Relaxed structures: Re

In pure Re, every Re atom was replaced by Sr or Tc. Each began in the structure of Re, and the atoms and the lattice relaxed within its symmetry.

Re (P63/mmc), relaxed in AM05 (VASP):
{"group": "P6_3/mmc", "cell": {"a": 2.744, "c": 4.436}, "sites": [["Re", "2c", "1/3", "2/3", 0.25]]}

Sr (P63/mmc), relaxed in PBEsol (Quantum ESPRESSO):
{"group": "P6_3/mmc", "cell": {"a": 4.192, "c": 6.889}, "sites": [["Sr", "2c", "1/3", "2/3", 0.25]]}

Tc (P63/mmc), relaxed in PBEsol (Quantum ESPRESSO):
{"group": "P6_3/mmc", "cell": {"a": 2.723, "c": 4.357}, "sites": [["Tc", "2c", "1/3", "2/3", 0.25]]}

Tc (P63/mmc), relaxed in AM05 (VASP):
{"group": "P6_3/mmc", "cell": {"a": 2.711, "c": 4.336}, "sites": [["Tc", "2c", "1/3", "2/3", 0.25]]}

Tc (P63/mmc), relaxed in r2SCAN (VASP):
{"group": "P6_3/mmc", "cell": {"a": 2.737, "c": 4.385}, "sites": [["Tc", "2c", "1/3", "2/3", 0.25]]}
